Crystal record: NaGeAs (R3m)

This crystal was modelled from NaGeP (R3m) by replacing P by As.

Method
Structure relaxed by r2SCAN in the program VASP. Also run on that structure: the hybrid HSE06 (VASP). Relaxed separately: PBEsol (Quantum ESPRESSO).

Computing times, on virtual CPUs of a shared Intel Xeon server
Method | k-points | One run
r2SCAN (VASP) | 9×9×9 | not given
PBEsol (Quantum ESPRESSO) | 9×9×9 | 70 s on 1 CPU
MS2 (GPAW) | 9×9×9 | not given
MS1 (VASP) | 9×9×9 | not given
PBE0 (VASP) | 5×5×5 | not given
HSE06 (VASP) | 5×5×5 | not given
RPA@r2SCAN (VASP) | n/a | not given
One run is the wall time to compute the 3-atom cell from scratch, at fixed geometry with those k-points, plus any analysis of its bands, orbitals and charges, which differs between methods. The RPA's time for a cell covers about twenty starts of its program, on the primitive cell and several k-meshes, which count as one run.

A mobility here is the drift mobility that phonons alone allow, with no impurities, defects or alloy disorder; a Hall mobility can be 0.6 to 2 times that. It is from the Boltzmann equation at the r2SCAN geometry, with bands fitted to a separate HSE06 run and spin–orbit coupling added. The phonons and couplings are PBEsol's, as the program for them takes no meta-GGA. The phonons are adjusted to match the speeds of sound and zone-centre vibrations of r2SCAN (VASP), and PBEsol's permittivity is lowered by a rule tuned to measured ones. In tests with r2SCAN the mobility was 0.7 to 1.2 times the highest measured one for the purest crystals (Si, Ge, GaAs and InP). Across 33 crystals this ratio was typically 1.3, as it was with PBEsol, and between 0.8 and 5 in four cases out of five. A change of under about 10% can be numerical.

Structure
Trigonal, R3m (No. 160, hexagonal axes), with a = 3.779 Å, c = 17.055 Å
Na 3a (0, 0, 0.9976)
As 3a (0, 0, 0.7914)
Ge 3a (0, 0, 0.1974)

Properties
Property | r2SCAN | HSE06 | PBEsol
Band gap (eV) | 0.57 | 0.78 | 0.28
Formation energy (eV/atom) | −0.368 | n/a | −0.268
Volume per atom (Å³) | 23.44 | n/a | 23.41
Electron mobility at 300 K (mean over directions), in cm²/(V s) | 250 | n/a | n/a

In r2SCAN the gap is indirect; the valence edge is mainly As p and Ge p. PBE0 typically makes a semiconductor's gap 0.5 eV too wide. The hybrid PBE0 in the program VASP disagrees on the band gap, giving 1.39 eV.

Stability
At 0 K, r2SCAN finds no imaginary vibration at the zone centre. The RPA's numerical error is about 5 meV per atom in a crystal with a clear gap and 15 in one without, or at times three times that, so it doesn't resolve smaller differences. In RPA@r2SCAN (VASP), at the r2SCAN geometry, this crystal's formation energy from the elements is −0.347 eV/atom.